Relaxed structures: Ta4OsFe2Ir

A uniaxial stress strained Ta4OsFe2Ir along [0001]. Positive strain is tensile. Indices refer to the conventional cell of the ordered crystal (R-3m). On the cubic axes of the simpler crystal in which Os and Ir aren't told apart, [0001] is of the type <111>. The atoms and the rest of the lattice relaxed, so that the only stress is the imposed one.

Ta4OsFe2Ir (R-3m), -1.2% uniaxial strain along [0001], spin-polarized, relaxed in PBEsol (VASP):
{"group": "R-3m", "cell": {"a": 4.423, "c": 21.311}, "sites": [["Fe", "6c", 0, 0, 0.2506], ["Ir", "3a", 0, 0, 0], ["Os", "3b", 0, 0, 0.5], ["Ta", "6c", 0, 0, 0.1262], ["Ta", "6c", 0, 0, 0.3758]]}

Ta4OsFe2Ir (R-3m), -2.4% uniaxial strain along [0001], spin-polarized, relaxed in PBEsol (VASP):
{"group": "R-3m", "cell": {"a": 4.442, "c": 21.052}, "sites": [["Fe", "6c", 0, 0, 0.2504], ["Ir", "3a", 0, 0, 0], ["Os", "3b", 0, 0, 0.5], ["Ta", "6c", 0, 0, 0.1264], ["Ta", "6c", 0, 0, 0.3754]]}

Ta4OsFe2Ir (R-3m), -3.6% uniaxial strain along [0001], spin-polarized, relaxed in PBEsol (VASP):
{"group": "R-3m", "cell": {"a": 4.461, "c": 20.793}, "sites": [["Fe", "6c", 0, 0, 0.2502], ["Ir", "3a", 0, 0, 0], ["Os", "3b", 0, 0, 0.5], ["Ta", "6c", 0, 0, 0.1266], ["Ta", "6c", 0, 0, 0.3749]]}

Ta4OsFe2Ir (R-3m), -3.6% uniaxial strain along [0001], other dimensions held, spin-polarized, relaxed in PBEsol (VASP):
{"group": "R-3m", "cell": {"a": 4.404, "c": 20.793}, "sites": [["Fe", "6c", 0, 0, 0.2504], ["Ir", "3a", 0, 0, 0], ["Os", "3b", 0, 0, 0.5], ["Ta", "6c", 0, 0, 0.1264], ["Ta", "6c", 0, 0, 0.3752]]}
